Relaxed structures: AlBN2

Biaxial strain was applied to AlBN2 in the (0001) plane. Positive strain is tensile. The atoms and the rest of the lattice relaxed, so that the only stress is the imposed one.

AlBN2 (P3m1), -1.2% biaxial strain in the (0001) plane, relaxed in PBE (Quantum ESPRESSO):
{"group": "P3m1", "cell": {"a": 2.837, "c": 4.707}, "sites": [["Al", "1b", "1/3", "2/3", 0.4995], ["B", "1a", 0, 0, 0.0169], ["N", "1a", 0, 0, 0.3404], ["N", "1b", "1/3", "2/3", 0.9031]]}

AlBN2 (P3m1), -2.4% biaxial strain in the (0001) plane, relaxed in PBE (Quantum ESPRESSO):
{"group": "P3m1", "cell": {"a": 2.802, "c": 4.725}, "sites": [["Al", "1b", "1/3", "2/3", 0.5013], ["B", "1a", 0, 0, 0.0166], ["N", "1a", 0, 0, 0.3389], ["N", "1b", "1/3", "2/3", 0.9031]]}

AlBN2 (P3m1), -3.6% biaxial strain in the (0001) plane, relaxed in PBE (Quantum ESPRESSO):
{"group": "P3m1", "cell": {"a": 2.768, "c": 4.744}, "sites": [["Al", "1b", "1/3", "2/3", 0.5031], ["B", "1a", 0, 0, 0.0163], ["N", "1a", 0, 0, 0.3374], ["N", "1b", "1/3", "2/3", 0.9032]]}

AlBN2 (P3m1), -3.6% biaxial strain in the (0001) plane, other dimensions held, relaxed in PBE (Quantum ESPRESSO):
{"group": "P3m1", "cell": {"a": 2.768, "c": 4.688}, "sites": [["Al", "1b", "1/3", "2/3", 0.5027], ["B", "1a", 0, 0, 0.0157], ["N", "1a", 0, 0, 0.3383], ["N", "1b", "1/3", "2/3", 0.9032]]}
